Relaxed structures: PtNi2Cu3

Films of PtNi2Cu3 with (11-20) faces were cut to different thicknesses. Each has the bulk's composition, and bare surfaces. The in-plane lattice was held at the bulk's, and all atoms relaxed.

PtNi2Cu3 (P3m1), spin-polarized, relaxed in PBEsol:
{"group": "P3m1", "cell": {"a": 2.586, "c": 12.277}, "sites": [["Cu", "1b", "1/3", "2/3", 0.1654], ["Cu", "1c", "2/3", "1/3", 0.3296], ["Cu", "1c", "2/3", "1/3", 0.845], ["Ni", "1a", 0, 0, 0.0052], ["Ni", "1a", 0, 0, 0.4895], ["Pt", "1b", "1/3", "2/3", 0.6655]]}

PtNi2Cu3 (P3m1), spin-polarized, relaxed in r2SCAN (doubtful):
{"group": "P3m1", "cell": {"a": 2.6, "c": 12.352}, "sites": [["Cu", "1b", "1/3", "2/3", 0.1651], ["Cu", "1c", "2/3", "1/3", 0.329], ["Cu", "1c", "2/3", "1/3", 0.8455], ["Ni", "1a", 0, 0, 0.005], ["Ni", "1a", 0, 0, 0.4902], ["Pt", "1b", "1/3", "2/3", 0.6651]]}

The (11-20) surface of PtNi2Cu3 (P3m1), 3.9 Å film, spin-polarized, relaxed in PBEsol:
18
Lattice="12.2779 0 0 0 4.4789 0 0 0 15.5836" pbc="T T F"
Pt 4.127 0.752 6.439
Cu 10.259 0.761 6.602
Cu 1.953 3.75 6.566
Cu 8.186 3.717 6.603
Ni 6.202 2.214 6.658
Ni 12.249 2.249 6.685
Ni 12.25 0.001 7.792
Cu 1.99 1.478 7.792
Cu 8.225 1.46 7.792
Pt 4.085 2.999 7.792
Cu 10.226 3.022 7.792
Ni 6.188 4.463 7.792
Ni 6.202 2.214 8.926
Ni 12.249 2.249 8.899
Cu 10.259 0.761 8.981
Cu 1.953 3.75 9.017
Cu 8.186 3.717 8.981
Pt 4.127 0.752 9.145

The (11-20) surface of PtNi2Cu3 (P3m1), 3.9 Å film, spin-polarized, relaxed in r2SCAN (doubtful):
18
Lattice="12.352 0 0 0 4.5041 0 0 0 15.5836" pbc="T T F"
Pt 4.135 0.754 6.476
Cu 10.323 0.763 6.599
Cu 8.256 3.741 6.601
Cu 1.952 3.768 6.567
Ni 6.246 2.227 6.651
Ni 12.312 2.268 6.676
Ni 12.323 0.005 7.792
Cu 1.975 1.504 7.792
Cu 8.288 1.471 7.792
Pt 4.125 3.013 7.792
Cu 10.286 3.037 7.792
Ni 6.252 4.464 7.792
Ni 6.246 2.227 8.933
Ni 12.312 2.268 8.908
Cu 10.323 0.763 8.985
Cu 8.256 3.741 8.983
Cu 1.952 3.768 9.017
Pt 4.135 0.754 9.108

The (11-20) surface of PtNi2Cu3 (P3m1), 5.2 Å film, spin-polarized, relaxed in PBEsol:
24
Lattice="12.2779 0 0 0 4.4789 0 0 0 16.8755" pbc="T T F"
Pt 4.127 0.75 6.387
Cu 1.946 3.734 6.6
Cu 10.262 0.757 6.68
Ni 6.209 2.233 6.704
Cu 8.189 3.733 6.668
Ni 12.249 2.235 6.754
Cu 1.987 1.458 7.728
Pt 4.092 2.999 7.717
Ni 6.185 0.018 7.76
Cu 8.208 1.483 7.765
Cu 10.234 3.012 7.752
Ni 12.259 4.462 7.795
Cu 10.234 0.772 9.123
Ni 12.259 2.223 9.08
Ni 6.185 2.258 9.115
Cu 1.987 3.697 9.147
Cu 8.208 3.722 9.111
Pt 4.092 0.759 9.158
Ni 12.249 4.474 10.121
Cu 8.189 1.493 10.207
Cu 10.262 2.996 10.195
Ni 6.209 4.473 10.172
Cu 1.946 1.495 10.276
Pt 4.127 2.989 10.488

The (11-20) surface of PtNi2Cu3 (P3m1), 5.2 Å film, spin-polarized, relaxed in r2SCAN (doubtful):
24
Lattice="12.352 0 0 0 4.5041 0 0 0 16.8755" pbc="T T F"
Pt 4.156 0.738 6.363
Ni 6.245 2.25 6.629
Cu 1.954 3.733 6.609
Cu 10.322 0.769 6.692
Ni 12.322 2.241 6.749
Cu 8.241 3.785 6.672
Cu 2.005 1.447 7.714
Pt 4.133 2.992 7.694
Cu 10.296 3.039 7.737
Ni 6.196 0.019 7.753
Cu 8.254 1.523 7.754
Ni 12.339 4.487 7.809
Cu 10.296 0.787 9.138
Ni 12.339 2.235 9.066
Ni 6.196 2.271 9.122
Cu 8.254 3.775 9.122
Pt 4.133 0.74 9.181
Cu 2.005 3.699 9.161
Ni 12.322 4.493 10.126
Cu 8.241 1.533 10.204
Cu 10.322 3.021 10.183
Ni 6.245 4.502 10.246
Cu 1.954 1.481 10.267
Pt 4.156 2.99 10.512

The (11-20) surface of PtNi2Cu3 (P3m1), 6.5 Å film, spin-polarized, relaxed in PBEsol:
30
Lattice="12.2779 0 0 0 4.4789 0 0 0 18.1673" pbc="T T F"
Pt 4.14 0.753 6.397
Cu 1.923 3.756 6.583
Cu 10.265 0.755 6.67
Ni 6.224 2.218 6.713
Cu 8.21 3.722 6.663
Ni 12.231 2.252 6.78
Cu 1.973 1.475 7.744
Pt 4.085 3 7.666
Cu 8.222 1.475 7.8
Cu 10.228 3.012 7.811
Ni 6.203 4.468 7.769
Ni 12.249 4.472 7.829
Pt 4.106 0.752 9.084
Cu 10.251 0.762 9.084
Ni 6.213 2.246 9.084
Ni 12.255 2.226 9.084
Cu 1.949 3.707 9.084
Cu 8.183 3.734 9.084
Ni 12.249 4.472 10.338
Cu 1.973 1.475 10.423
Cu 8.222 1.475 10.367
Cu 10.228 3.012 10.356
Ni 6.203 4.468 10.398
Pt 4.085 3 10.501
Ni 12.231 2.252 11.388
Cu 10.265 0.755 11.497
Ni 6.224 2.218 11.454
Cu 8.21 3.722 11.505
Cu 1.923 3.756 11.584
Pt 4.14 0.753 11.771

The (11-20) surface of PtNi2Cu3 (P3m1), 6.5 Å film, spin-polarized, relaxed in r2SCAN (doubtful):
30
Lattice="12.352 0 0 0 4.5041 0 0 0 18.1673" pbc="T T F"
Pt 4.175 0.736 6.365
Ni 6.268 2.225 6.622
Cu 1.939 3.764 6.58
Cu 10.321 0.766 6.672
Cu 8.258 3.768 6.66
Ni 12.31 2.267 6.769
Pt 4.127 2.992 7.645
Cu 1.997 1.471 7.736
Ni 6.221 0.001 7.761
Cu 8.266 1.507 7.801
Cu 10.283 3.036 7.813
Ni 12.325 4.5 7.816
Pt 4.131 0.735 9.084
Cu 10.313 0.769 9.084
Ni 12.338 2.235 9.084
Ni 6.217 2.274 9.084
Cu 1.958 3.718 9.084
Cu 8.223 3.77 9.084
Ni 6.221 0.001 10.406
Cu 1.997 1.471 10.432
Cu 8.266 1.507 10.366
Cu 10.283 3.036 10.355
Ni 12.325 4.5 10.352
Pt 4.127 2.992 10.523
Ni 12.31 2.267 11.399
Cu 10.321 0.766 11.496
Ni 6.268 2.225 11.545
Cu 8.258 3.768 11.507
Cu 1.939 3.764 11.587
Pt 4.175 0.736 11.802

The (11-20) surface of PtNi2Cu3 (P3m1), 7.8 Å film, spin-polarized, relaxed in PBEsol:
36
Lattice="12.2779 0 0 0 4.4789 0 0 0 19.4591" pbc="T T F"
Pt 4.138 0.755 6.351
Cu 1.914 3.758 6.597
Cu 10.268 0.753 6.714
Ni 6.228 2.21 6.721
Cu 8.21 3.719 6.693
Ni 12.228 2.256 6.805
Cu 1.972 1.475 7.736
Pt 4.089 3.005 7.654
Cu 8.222 1.475 7.824
Cu 10.23 3.011 7.835
Ni 6.213 4.464 7.798
Ni 12.248 4.476 7.882
Pt 4.1 0.759 9.034
Cu 10.245 0.759 9.135
Ni 12.25 2.223 9.116
Ni 6.219 2.254 9.1
Cu 1.949 3.699 9.106
Cu 8.195 3.739 9.122
Cu 8.195 1.5 10.337
Cu 10.245 2.999 10.324
Ni 12.25 4.463 10.344
Ni 6.219 0.015 10.359
Cu 1.949 1.459 10.354
Pt 4.1 2.998 10.425
Cu 10.23 0.771 11.625
Ni 12.248 2.236 11.577
Cu 8.222 3.714 11.635
Ni 6.213 2.225 11.661
Cu 1.972 3.715 11.723
Pt 4.089 0.766 11.805
Ni 12.228 0.016 12.654
Cu 10.268 2.993 12.745
Ni 6.228 4.45 12.738
Cu 8.21 1.479 12.766
Cu 1.914 1.518 12.862
Pt 4.138 2.994 13.108

The (11-20) surface of PtNi2Cu3 (P3m1), 7.8 Å film, spin-polarized, relaxed in r2SCAN (doubtful):
36
Lattice="12.352 0 0 0 4.5041 0 0 0 19.4591" pbc="T T F"
Pt 4.195 0.732 6.295
Ni 6.269 2.226 6.617
Cu 1.939 3.763 6.594
Cu 10.33 0.77 6.724
Cu 8.269 3.768 6.696
Ni 12.312 2.275 6.803
Pt 4.139 2.991 7.622
Cu 1.993 1.467 7.725
Ni 6.219 0 7.756
Cu 8.263 1.513 7.82
Cu 10.293 3.037 7.831
Ni 12.33 0.002 7.869
Pt 4.118 0.737 9.029
Cu 10.3 0.765 9.138
Ni 12.322 2.229 9.117
Ni 6.221 2.279 9.097
Cu 1.957 3.7 9.101
Cu 8.227 3.777 9.118
Cu 8.227 1.525 10.342
Cu 10.3 3.017 10.322
Ni 12.322 4.481 10.342
Ni 6.221 0.027 10.362
Cu 1.957 1.448 10.359
Pt 4.118 2.989 10.431
Cu 10.293 0.785 11.628
Ni 12.33 2.254 11.59
Cu 8.263 3.765 11.639
Ni 6.219 2.252 11.703
Cu 1.993 3.719 11.734
Pt 4.139 0.739 11.837
Ni 12.312 0.023 12.656
Cu 10.33 3.022 12.735
Cu 8.269 1.516 12.763
Ni 6.269 4.478 12.842
Cu 1.939 1.511 12.865
Pt 4.195 2.985 13.164
